Relaxed structures: CdZn3Se2Te2

In CdZn3Se2Te2, every Zn atom was replaced by Be, Mg or Mn. Each began in the structure of CdZn3Se2Te2, and the atoms and the lattice relaxed within its symmetry.

CdZn3Se2Te2 (R3m), relaxed in PBEsol:
{"group": "R3m", "cell": {"a": 4.216, "c": 41.333}, "sites": [["Cd", "3a", 0, 0, 0.621], ["Se", "3a", 0, 0, 0.1889], ["Se", "3a", 0, 0, 0.9312], ["Te", "3a", 0, 0, 0.4408], ["Te", "3a", 0, 0, 0.6886], ["Zn", "3a", 0, 0, 0.1299], ["Zn", "3a", 0, 0, 0.3776], ["Zn", "3a", 0, 0, 0.8722]]}

CdZn3Se2Te2 (R3m), relaxed in r2SCAN:
{"group": "R3m", "cell": {"a": 4.248, "c": 41.65}, "sites": [["Cd", "3a", 0, 0, 0.6209], ["Se", "3a", 0, 0, 0.1888], ["Se", "3a", 0, 0, 0.931], ["Te", "3a", 0, 0, 0.4409], ["Te", "3a", 0, 0, 0.6886], ["Zn", "3a", 0, 0, 0.1299], ["Zn", "3a", 0, 0, 0.3777], ["Zn", "3a", 0, 0, 0.8722]]}

CdBe3Se2Te2 (R3m), relaxed in HSE06:
{"group": "R3m", "cell": {"a": 3.975, "c": 39.41}, "sites": [["Be", "3a", 0, 0, 0.1301], ["Be", "3a", 0, 0, 0.3807], ["Be", "3a", 0, 0, 0.8697], ["Cd", "3a", 0, 0, 0.6224], ["Se", "3a", 0, 0, 0.1863], ["Se", "3a", 0, 0, 0.9255], ["Te", "3a", 0, 0, 0.4421], ["Te", "3a", 0, 0, 0.6932]]}

CdBe3Se2Te2 (R3m), relaxed in PBEsol:
{"group": "R3m", "cell": {"a": 3.952, "c": 39.169}, "sites": [["Be", "3a", 0, 0, 0.1301], ["Be", "3a", 0, 0, 0.3805], ["Be", "3a", 0, 0, 0.8697], ["Cd", "3a", 0, 0, 0.6225], ["Se", "3a", 0, 0, 0.1865], ["Se", "3a", 0, 0, 0.9256], ["Te", "3a", 0, 0, 0.4421], ["Te", "3a", 0, 0, 0.693]]}

CdBe3Se2Te2 (R3m), relaxed in r2SCAN:
{"group": "R3m", "cell": {"a": 3.987, "c": 39.504}, "sites": [["Be", "3a", 0, 0, 0.1302], ["Be", "3a", 0, 0, 0.3805], ["Be", "3a", 0, 0, 0.8699], ["Cd", "3a", 0, 0, 0.6223], ["Se", "3a", 0, 0, 0.1864], ["Se", "3a", 0, 0, 0.9256], ["Te", "3a", 0, 0, 0.4421], ["Te", "3a", 0, 0, 0.6929]]}

CdMg3Se2Te2 (R3m), relaxed in HSE06:
{"group": "R3m", "cell": {"a": 4.419, "c": 43.279}, "sites": [["Cd", "3a", 0, 0, 0.6199], ["Mg", "3a", 0, 0, 0.131], ["Mg", "3a", 0, 0, 0.3757], ["Mg", "3a", 0, 0, 0.8741], ["Se", "3a", 0, 0, 0.1905], ["Se", "3a", 0, 0, 0.9335], ["Te", "3a", 0, 0, 0.4401], ["Te", "3a", 0, 0, 0.6853]]}

CdMg3Se2Te2 (R3m), relaxed in PBEsol:
{"group": "R3m", "cell": {"a": 4.394, "c": 43.062}, "sites": [["Cd", "3a", 0, 0, 0.3803], ["Mg", "3a", 0, 0, 0.1257], ["Mg", "3a", 0, 0, 0.6246], ["Mg", "3a", 0, 0, 0.8688], ["Se", "3a", 0, 0, 0.0661], ["Se", "3a", 0, 0, 0.8092], ["Te", "3a", 0, 0, 0.3153], ["Te", "3a", 0, 0, 0.56]]}

CdMg3Se2Te2 (R3m), relaxed in r2SCAN:
{"group": "R3m", "cell": {"a": 4.418, "c": 43.24}, "sites": [["Cd", "3a", 0, 0, 0.6198], ["Mg", "3a", 0, 0, 0.1311], ["Mg", "3a", 0, 0, 0.3756], ["Mg", "3a", 0, 0, 0.8741], ["Se", "3a", 0, 0, 0.1905], ["Se", "3a", 0, 0, 0.9335], ["Te", "3a", 0, 0, 0.4402], ["Te", "3a", 0, 0, 0.6852]]}

CdMn3Se2Te2 (R3m), spin-polarized, not the ground state, relaxed in r2SCAN:
{"group": "R3m", "cell": {"a": 4.382, "c": 42.867}, "sites": [["Cd", "3a", 0, 0, 0.3801], ["Mn", "3a", 0, 0, 0.1265], ["Mn", "3a", 0, 0, 0.6238], ["Mn", "3a", 0, 0, 0.869], ["Se", "3a", 0, 0, 0.0672], ["Se", "3a", 0, 0, 0.8095], ["Te", "3a", 0, 0, 0.3141], ["Te", "3a", 0, 0, 0.5598]]}

CdMn3Se2Te2 (R3m), held on the lattice of CdZn3Se2Te2, spin-polarized, relaxed in HSE06:
{"group": "R3m", "cell": {"a": 4.268, "c": 41.819}, "sites": [["Cd", "3a", 0, 0, 0.6196], ["Mn", "3a", 0, 0, 0.1314], ["Mn", "3a", 0, 0, 0.3761], ["Mn", "3a", 0, 0, 0.8733], ["Se", "3a", 0, 0, 0.1912], ["Se", "3a", 0, 0, 0.9329], ["Te", "3a", 0, 0, 0.4401], ["Te", "3a", 0, 0, 0.6854]]}

CdMn3Se2Te2 (R3m), held on the lattice of CdZn3Se2Te2, spin-polarized, relaxed in PBEsol:
{"group": "R3m", "cell": {"a": 4.217, "c": 41.323}, "sites": [["Cd", "3a", 0, 0, 0.6199], ["Mn", "3a", 0, 0, 0.1315], ["Mn", "3a", 0, 0, 0.3772], ["Mn", "3a", 0, 0, 0.8718], ["Se", "3a", 0, 0, 0.1909], ["Se", "3a", 0, 0, 0.9315], ["Te", "3a", 0, 0, 0.4406], ["Te", "3a", 0, 0, 0.6867]]}

CdMn3Se2Te2 (R3m), held on the lattice of CdZn3Se2Te2, spin-polarized, relaxed in r2SCAN:
{"group": "R3m", "cell": {"a": 4.248, "c": 41.646}, "sites": [["Cd", "3a", 0, 0, 0.3803], ["Mn", "3a", 0, 0, 0.1271], ["Mn", "3a", 0, 0, 0.6236], ["Mn", "3a", 0, 0, 0.8684], ["Se", "3a", 0, 0, 0.0676], ["Se", "3a", 0, 0, 0.8088], ["Te", "3a", 0, 0, 0.3144], ["Te", "3a", 0, 0, 0.5598]]}
